Relaxed structures: WFeIr2

One point defect at a time was put into WFeIr2: Fe vacancy; W vacancy. The perfect cell has 32 atoms. Its lattice was held, and the atoms relaxed.

A neutral Fe vacancy in WFeIr2 (P4/mmm), 32-atom cell, spin-polarized, relaxed in PBEsol (VASP):
{"group": "I4/mmm", "cell": {"a": 10.667, "c": 7.553}, "sites": [["Fe", "2b", 0, 0, 0.5], ["Fe", "4c", 0, 0.5, 0], ["Fe", "8h", 0.2489, 0.2489, 0], ["Ir", "16k", 0.1245, 0.3755, 0.25], ["Ir", "16m", 0.1255, 0.1255, 0.253], ["W", "8i", 0, 0.2463, 0], ["W", "8j", 0, 0.2509, 0.5]]}

A neutral W vacancy in WFeIr2 (P4/mmm), 32-atom cell, spin-polarized, relaxed in PBEsol (VASP):
{"group": "I4/mmm", "cell": {"a": 10.667, "c": 7.553}, "sites": [["Fe", "8i", 0, 0.2499, 0], ["Fe", "8j", 0, 0.2525, 0.5], ["Ir", "16k", 0.1245, 0.3755, 0.25], ["Ir", "16m", 0.1241, 0.1241, 0.2478], ["W", "2b", 0, 0, 0.5], ["W", "4c", 0, 0.5, 0], ["W", "8h", 0.2439, 0.2439, 0.5]]}
